Relaxed structures: Ga4TeSeS2

Biaxial strain was applied to Ga4TeSeS2 in the (100) plane. Positive strain is tensile. Indices refer to the conventional cell of the ordered crystal (Cm). The atoms and the rest of the lattice relaxed, so that the only stress is the imposed one.

Ga4TeSeS2 (Cm), relaxed in r2SCAN+D3(BJ) (our DFT code):
{"group": "Cm", "cell": {"a": 16.436, "b": 3.768, "c": 6.478, "beta": 95.85}, "sites": [["Ga", "2a", 0.0718, 0, 0.0289], ["Ga", "2a", 0.0729, 0.5, 0.5119], ["Ga", "2a", 0.4238, 0.5, 0.9753], ["Ga", "2a", 0.4246, 0, 0.4823], ["S", "2a", 0.1325, 0, 0.3684], ["S", "2a", 0.3641, 0.5, 0.6291], ["Se", "2a", 0.3529, 0, 0.1272], ["Te", "2a", 0.1576, 0.5, 0.877]]}

Ga4TeSeS2 (Cm), relaxed in LDA (GPAW):
{"group": "Cm", "cell": {"a": 16.024, "b": 3.736, "c": 6.423, "beta": 96.05}, "sites": [["Ga", "2a", 0.0731, 0, 0.0284], ["Ga", "2a", 0.0744, 0.5, 0.5134], ["Ga", "2a", 0.4223, 0.5, 0.9752], ["Ga", "2a", 0.4234, 0, 0.4811], ["S", "2a", 0.137, 0, 0.3702], ["S", "2a", 0.3599, 0.5, 0.6272], ["Se", "2a", 0.3484, 0, 0.1255], ["Te", "2a", 0.1615, 0.5, 0.879]]}

Ga4TeSeS2 (Cm), relaxed in HSE06+D3(BJ) (our DFT code):
{"group": "Cm", "cell": {"a": 15.99, "b": 3.734, "c": 6.435, "beta": 95.97}, "sites": [["Ga", "2a", 0.0772, 0.5, 0.5186], ["Ga", "2a", 0.0787, 0, 0.0245], ["Ga", "2a", 0.4247, 0, 0.489], ["Ga", "2a", 0.4266, 0.5, 0.9698], ["S", "2a", 0.1396, 0, 0.372], ["S", "2a", 0.3624, 0.5, 0.6307], ["Se", "2a", 0.1518, 0.5, 0.8729], ["Te", "2a", 0.3388, 0, 0.1226]]}

Ga4TeSeS2 (Cm), relaxed in vdW-DF-C09 (SIESTA):
{"group": "Cm", "cell": {"a": 16.097, "b": 3.787, "c": 6.513, "beta": 95.95}, "sites": [["Ga", "2a", 0.0732, 0, 0.0303], ["Ga", "2a", 0.0754, 0.5, 0.5109], ["Ga", "2a", 0.4214, 0.5, 0.975], ["Ga", "2a", 0.4231, 0, 0.4819], ["S", "2a", 0.14, 0, 0.3694], ["S", "2a", 0.3579, 0.5, 0.6273], ["Se", "2a", 0.3464, 0, 0.1267], ["Te", "2a", 0.1626, 0.5, 0.8784]]}

Ga4TeSeS2 (Cm), -1% biaxial strain in the (100) plane, relaxed in r2SCAN+D3(BJ) (our DFT code):
{"group": "Cm", "cell": {"a": 16.527, "b": 3.73, "c": 6.413, "beta": 95.78}, "sites": [["Ga", "2a", 0.075, 0.5, 0.5173], ["Ga", "2a", 0.0758, 0, 0.025], ["Ga", "2a", 0.4276, 0, 0.4873], ["Ga", "2a", 0.4286, 0.5, 0.9722], ["S", "2a", 0.1365, 0, 0.3713], ["S", "2a", 0.3676, 0.5, 0.6315], ["Se", "2a", 0.1471, 0.5, 0.8728], ["Te", "2a", 0.3419, 0, 0.1226]]}

Ga4TeSeS2 (Cm), -1% biaxial strain in the (100) plane, relaxed in rVV10 (our DFT code):
{"group": "Cm", "cell": {"a": 16.477, "b": 3.813, "c": 6.556, "beta": 95.65}, "sites": [["Ga", "2a", 0.0765, 0.5, 0.5171], ["Ga", "2a", 0.0774, 0, 0.0242], ["Ga", "2a", 0.4259, 0, 0.4875], ["Ga", "2a", 0.427, 0.5, 0.9726], ["S", "2a", 0.1389, 0, 0.3702], ["S", "2a", 0.3649, 0.5, 0.6328], ["Se", "2a", 0.1508, 0.5, 0.8718], ["Te", "2a", 0.3386, 0, 0.1237]]}

Ga4TeSeS2 (Cm), -1% biaxial strain in the (100) plane, relaxed in LDA (GPAW):
{"group": "Cm", "cell": {"a": 16.129, "b": 3.699, "c": 6.358, "beta": 95.96}, "sites": [["Ga", "2a", 0.0762, 0.5, 0.5184], ["Ga", "2a", 0.0772, 0, 0.0248], ["Ga", "2a", 0.4261, 0, 0.4857], ["Ga", "2a", 0.4273, 0.5, 0.9729], ["S", "2a", 0.1407, 0, 0.3731], ["S", "2a", 0.3631, 0.5, 0.6299], ["Se", "2a", 0.1516, 0.5, 0.8744], ["Te", "2a", 0.3379, 0, 0.1207]]}

Ga4TeSeS2 (Cm), -1% biaxial strain in the (100) plane, relaxed in HSE06+D3(BJ) (our DFT code):
{"group": "Cm", "cell": {"a": 16.069, "b": 3.697, "c": 6.371, "beta": 95.84}, "sites": [["Ga", "2a", 0.0768, 0.5, 0.5181], ["Ga", "2a", 0.0783, 0, 0.0245], ["Ga", "2a", 0.4251, 0, 0.4883], ["Ga", "2a", 0.427, 0.5, 0.971], ["S", "2a", 0.1403, 0, 0.3721], ["S", "2a", 0.3624, 0.5, 0.6309], ["Se", "2a", 0.152, 0.5, 0.8726], ["Te", "2a", 0.3381, 0, 0.1225]]}

Ga4TeSeS2 (Cm), -1% biaxial strain in the (100) plane, relaxed in vdW-DF-C09 (SIESTA):
{"group": "Cm", "cell": {"a": 16.216, "b": 3.749, "c": 6.448, "beta": 95.84}, "sites": [["Ga", "2a", 0.0765, 0.5, 0.517], ["Ga", "2a", 0.0779, 0, 0.0255], ["Ga", "2a", 0.4253, 0, 0.488], ["Ga", "2a", 0.4271, 0.5, 0.9713], ["S", "2a", 0.1426, 0, 0.3728], ["S", "2a", 0.3606, 0.5, 0.6307], ["Se", "2a", 0.1531, 0.5, 0.873], ["Te", "2a", 0.3369, 0, 0.1217]]}

Ga4TeSeS2 (Cm), +1% biaxial strain in the (100) plane, relaxed in r2SCAN+D3(BJ) (our DFT code):
{"group": "Cm", "cell": {"a": 16.34, "b": 3.805, "c": 6.542, "beta": 95.96}, "sites": [["Ga", "2a", 0.0759, 0.5, 0.5183], ["Ga", "2a", 0.0767, 0, 0.0249], ["Ga", "2a", 0.4267, 0, 0.4886], ["Ga", "2a", 0.4278, 0.5, 0.9699], ["S", "2a", 0.1354, 0, 0.3708], ["S", "2a", 0.3676, 0.5, 0.6314], ["Se", "2a", 0.1471, 0.5, 0.8731], ["Te", "2a", 0.3429, 0, 0.1229]]}

Ga4TeSeS2 (Cm), +1% biaxial strain in the (100) plane, relaxed in rVV10 (our DFT code):
{"group": "Cm", "cell": {"a": 16.273, "b": 3.89, "c": 6.689, "beta": 95.88}, "sites": [["Ga", "2a", 0.0777, 0.5, 0.5182], ["Ga", "2a", 0.0783, 0, 0.0245], ["Ga", "2a", 0.425, 0, 0.4885], ["Ga", "2a", 0.4259, 0.5, 0.9702], ["S", "2a", 0.1381, 0, 0.37], ["S", "2a", 0.3648, 0.5, 0.6324], ["Se", "2a", 0.1509, 0.5, 0.8725], ["Te", "2a", 0.3393, 0, 0.1237]]}

Ga4TeSeS2 (Cm), +1% biaxial strain in the (100) plane, relaxed in LDA (GPAW):
{"group": "Cm", "cell": {"a": 15.915, "b": 3.773, "c": 6.487, "beta": 96.13}, "sites": [["Ga", "2a", 0.0772, 0.5, 0.5195], ["Ga", "2a", 0.0783, 0, 0.0246], ["Ga", "2a", 0.425, 0, 0.4874], ["Ga", "2a", 0.4264, 0.5, 0.9704], ["S", "2a", 0.1396, 0, 0.3725], ["S", "2a", 0.3629, 0.5, 0.6298], ["Se", "2a", 0.1517, 0.5, 0.8746], ["Te", "2a", 0.339, 0, 0.1214]]}

Ga4TeSeS2 (Cm), +1% biaxial strain in the (100) plane, relaxed in HSE06+D3(BJ) (our DFT code):
{"group": "Cm", "cell": {"a": 15.9, "b": 3.771, "c": 6.499, "beta": 96.06}, "sites": [["Ga", "2a", 0.0739, 0, 0.0313], ["Ga", "2a", 0.0757, 0.5, 0.5105], ["Ga", "2a", 0.4208, 0.5, 0.9754], ["Ga", "2a", 0.4223, 0, 0.4809], ["S", "2a", 0.1374, 0, 0.3694], ["S", "2a", 0.3609, 0.5, 0.6282], ["Se", "2a", 0.3483, 0, 0.1269], ["Te", "2a", 0.1607, 0.5, 0.8773]]}

Ga4TeSeS2 (Cm), +1% biaxial strain in the (100) plane, relaxed in vdW-DF-C09 (SIESTA):
{"group": "Cm", "cell": {"a": 16.008, "b": 3.825, "c": 6.578, "beta": 96.05}, "sites": [["Ga", "2a", 0.0775, 0.5, 0.5181], ["Ga", "2a", 0.0789, 0, 0.0253], ["Ga", "2a", 0.4243, 0, 0.4896], ["Ga", "2a", 0.4262, 0.5, 0.9686], ["S", "2a", 0.1418, 0, 0.3726], ["S", "2a", 0.3602, 0.5, 0.6303], ["Se", "2a", 0.1534, 0.5, 0.8736], ["Te", "2a", 0.3378, 0, 0.1218]]}

Ga4TeSeS2 (Cm), +2% biaxial strain in the (100) plane, relaxed in r2SCAN+D3(BJ) (our DFT code):
{"group": "Cm", "cell": {"a": 16.243, "b": 3.843, "c": 6.607, "beta": 96.06}, "sites": [["Ga", "2a", 0.0764, 0.5, 0.5188], ["Ga", "2a", 0.0771, 0, 0.025], ["Ga", "2a", 0.4263, 0, 0.4891], ["Ga", "2a", 0.4273, 0.5, 0.9689], ["S", "2a", 0.1348, 0, 0.3706], ["S", "2a", 0.3677, 0.5, 0.6314], ["Se", "2a", 0.147, 0.5, 0.8733], ["Te", "2a", 0.3434, 0, 0.123]]}

Ga4TeSeS2 (Cm), +2% biaxial strain in the (100) plane, relaxed in rVV10 (our DFT code):
{"group": "Cm", "cell": {"a": 16.16, "b": 3.929, "c": 6.755, "beta": 96.0}, "sites": [["Ga", "2a", 0.0747, 0, 0.0309], ["Ga", "2a", 0.0755, 0.5, 0.5111], ["Ga", "2a", 0.4212, 0.5, 0.9752], ["Ga", "2a", 0.4216, 0, 0.4814], ["S", "2a", 0.1352, 0, 0.3678], ["S", "2a", 0.3622, 0.5, 0.6301], ["Se", "2a", 0.3492, 0, 0.1271], ["Te", "2a", 0.1604, 0.5, 0.8764]]}

Ga4TeSeS2 (Cm), +2% biaxial strain in the (100) plane, relaxed in LDA (GPAW):
{"group": "Cm", "cell": {"a": 15.805, "b": 3.811, "c": 6.551, "beta": 96.23}, "sites": [["Ga", "2a", 0.0778, 0.5, 0.5199], ["Ga", "2a", 0.0788, 0, 0.0247], ["Ga", "2a", 0.4245, 0, 0.488], ["Ga", "2a", 0.4259, 0.5, 0.9693], ["S", "2a", 0.139, 0, 0.3722], ["S", "2a", 0.3629, 0.5, 0.6297], ["Se", "2a", 0.1517, 0.5, 0.8748], ["Te", "2a", 0.3394, 0, 0.1215]]}

Ga4TeSeS2 (Cm), +2% biaxial strain in the (100) plane, relaxed in HSE06+D3(BJ) (our DFT code):
{"group": "Cm", "cell": {"a": 15.816, "b": 3.809, "c": 6.564, "beta": 96.17}, "sites": [["Ga", "2a", 0.0782, 0.5, 0.5195], ["Ga", "2a", 0.0796, 0, 0.0247], ["Ga", "2a", 0.4239, 0, 0.4898], ["Ga", "2a", 0.4257, 0.5, 0.9677], ["S", "2a", 0.1385, 0, 0.3716], ["S", "2a", 0.3628, 0.5, 0.6304], ["Se", "2a", 0.1515, 0.5, 0.8734], ["Te", "2a", 0.3399, 0, 0.1228]]}

Ga4TeSeS2 (Cm), +2% biaxial strain in the (100) plane, relaxed in vdW-DF-C09 (SIESTA):
{"group": "Cm", "cell": {"a": 15.9, "b": 3.863, "c": 6.643, "beta": 96.13}, "sites": [["Ga", "2a", 0.0781, 0.5, 0.5187], ["Ga", "2a", 0.0795, 0, 0.0251], ["Ga", "2a", 0.4237, 0, 0.4901], ["Ga", "2a", 0.4257, 0.5, 0.9677], ["S", "2a", 0.1414, 0, 0.3722], ["S", "2a", 0.36, 0.5, 0.6303], ["Se", "2a", 0.1536, 0.5, 0.8736], ["Te", "2a", 0.3381, 0, 0.1222]]}

Ga4TeSeS2 (Cm), +2% biaxial strain in the (100) plane, other dimensions held, relaxed in r2SCAN+D3(BJ) (our DFT code):
{"group": "Cm", "cell": {"a": 16.438, "b": 3.843, "c": 6.607, "beta": 96.0}, "sites": [["Ga", "2a", 0.0757, 0.5, 0.5184], ["Ga", "2a", 0.0762, 0, 0.0249], ["Ga", "2a", 0.4272, 0, 0.4889], ["Ga", "2a", 0.428, 0.5, 0.9695], ["S", "2a", 0.1336, 0, 0.3702], ["S", "2a", 0.3694, 0.5, 0.6318], ["Se", "2a", 0.1454, 0.5, 0.873], ["Te", "2a", 0.3446, 0, 0.1233]]}

Ga4TeSeS2 (Cm), +2% biaxial strain in the (100) plane, other dimensions held, relaxed in rVV10 (our DFT code):
{"group": "Cm", "cell": {"a": 16.379, "b": 3.929, "c": 6.755, "beta": 95.88}, "sites": [["Ga", "2a", 0.074, 0, 0.03], ["Ga", "2a", 0.0745, 0.5, 0.5112], ["Ga", "2a", 0.4222, 0.5, 0.9754], ["Ga", "2a", 0.4224, 0, 0.482], ["S", "2a", 0.1333, 0, 0.3671], ["S", "2a", 0.3636, 0.5, 0.6309], ["Se", "2a", 0.3508, 0, 0.1276], ["Te", "2a", 0.1592, 0.5, 0.8759]]}

Ga4TeSeS2 (Cm), +2% biaxial strain in the (100) plane, other dimensions held, relaxed in LDA (GPAW):
{"group": "Cm", "cell": {"a": 16.026, "b": 3.811, "c": 6.551, "beta": 96.15}, "sites": [["Ga", "2a", 0.0769, 0.5, 0.5194], ["Ga", "2a", 0.0777, 0, 0.0247], ["Ga", "2a", 0.4256, 0, 0.4876], ["Ga", "2a", 0.4266, 0.5, 0.9701], ["S", "2a", 0.1376, 0, 0.3717], ["S", "2a", 0.365, 0.5, 0.6302], ["Se", "2a", 0.1497, 0.5, 0.8745], ["Te", "2a", 0.3408, 0, 0.1218]]}

Ga4TeSeS2 (Cm), +2% biaxial strain in the (100) plane, other dimensions held, relaxed in HSE06+D3(BJ) (our DFT code):
{"group": "Cm", "cell": {"a": 15.994, "b": 3.809, "c": 6.564, "beta": 96.09}, "sites": [["Ga", "2a", 0.0775, 0.5, 0.519], ["Ga", "2a", 0.0787, 0, 0.0246], ["Ga", "2a", 0.4247, 0, 0.4897], ["Ga", "2a", 0.4263, 0.5, 0.9685], ["S", "2a", 0.1374, 0, 0.3711], ["S", "2a", 0.3644, 0.5, 0.631], ["Se", "2a", 0.1501, 0.5, 0.873], ["Te", "2a", 0.3409, 0, 0.1232]]}

Ga4TeSeS2 (Cm), +2% biaxial strain in the (100) plane, other dimensions held, relaxed in vdW-DF-C09 (SIESTA):
{"group": "Cm", "cell": {"a": 16.101, "b": 3.863, "c": 6.643, "beta": 96.06}, "sites": [["Ga", "2a", 0.0773, 0.5, 0.5183], ["Ga", "2a", 0.0786, 0, 0.0252], ["Ga", "2a", 0.4246, 0, 0.4895], ["Ga", "2a", 0.4264, 0.5, 0.9685], ["S", "2a", 0.1401, 0, 0.3717], ["S", "2a", 0.362, 0.5, 0.6309], ["Se", "2a", 0.1518, 0.5, 0.8735], ["Te", "2a", 0.3392, 0, 0.1223]]}
